Relaxed structures: LaAgOTe

In LaAgOTe, every Te atom was replaced by S or Se. Each began in the structure of LaAgOTe, and the atoms and the lattice relaxed within its symmetry.

LaAgOSe (P3m1), held on the lattice of LaAgOTe, relaxed in PBE (Quantum ESPRESSO):
{"group": "P3m1", "cell": {"a": 4.299, "c": 6.597}, "sites": [["Ag", "1a", 0, 0, 0.5186], ["La", "1c", "2/3", "1/3", 0.903], ["O", "1a", 0, 0, 0.9167], ["Se", "1c", "2/3", "1/3", 0.4223]]}
